Relaxed structures: NbRhAu

One point defect at a time was put into NbRhAu: Nb vacancy; Rh-on-Au antisite. The perfect cell has 27 atoms. Its lattice was held, and the atoms relaxed.

A neutral Nb vacancy in NbRhAu (I4mm), 27-atom cell, relaxed in r2SCAN:
{"group": "I4mm", "cell": {"a": 10.118, "c": 8.644}, "sites": [["Au", "2a", 0, 0, 0.2697], ["Au", "8c", 0.146, 0.146, 0.8334], ["Au", "8d", 0, 0.332, 0.3254], ["Nb", "8c", 0.1659, 0.1659, 0.4918], ["Nb", "8d", 0, 0.3282, 0.0035], ["Rh", "2a", 0, 0, 0.6087], ["Rh", "8c", 0.1911, 0.1911, 0.1495], ["Rh", "8d", 0, 0.3402, 0.6455]]}

A neutral Nb vacancy in NbRhAu (I4mm), 27-atom cell, relaxed in PBEsol:
{"group": "I4mm", "cell": {"a": 10.059, "c": 8.565}, "sites": [["Au", "2a", 0, 0, 0.2682], ["Au", "8c", 0.1455, 0.1455, 0.8339], ["Au", "8d", 0, 0.3335, 0.3249], ["Nb", "8c", 0.1659, 0.1659, 0.49], ["Nb", "8d", 0, 0.3282, 0.0027], ["Rh", "2a", 0, 0, 0.6081], ["Rh", "8c", 0.1909, 0.1909, 0.1521], ["Rh", "8d", 0, 0.3381, 0.6461]]}

A neutral Rh-on-Au antisite in NbRhAu (I4mm), 27-atom cell, relaxed in r2SCAN:
{"group": "I4mm", "cell": {"a": 10.118, "c": 8.644}, "sites": [["Au", "8c", 0.1702, 0.1702, 0.8236], ["Au", "8d", 0, 0.3391, 0.3173], ["Nb", "2a", 0, 0, 0.0071], ["Nb", "8c", 0.1602, 0.1602, 0.4941], ["Nb", "8d", 0, 0.3327, 0.9994], ["Rh", "2a", 0, 0, 0.3425], ["Rh", "2a", 0, 0, 0.6584], ["Rh", "8c", 0.1608, 0.1608, 0.1446], ["Rh", "8d", 0, 0.326, 0.6376]]}

A neutral Rh-on-Au antisite in NbRhAu (I4mm), 27-atom cell, relaxed in PBEsol:
{"group": "I4mm", "cell": {"a": 10.059, "c": 8.565}, "sites": [["Au", "8c", 0.1693, 0.1693, 0.8233], ["Au", "8d", 0, 0.3391, 0.3176], ["Nb", "2a", 0, 0, 0.0074], ["Nb", "8c", 0.1606, 0.1606, 0.4932], ["Nb", "8d", 0, 0.3326, 0.9987], ["Rh", "2a", 0, 0, 0.339], ["Rh", "2a", 0, 0, 0.6568], ["Rh", "8c", 0.1623, 0.1623, 0.1458], ["Rh", "8d", 0, 0.3267, 0.6391]]}
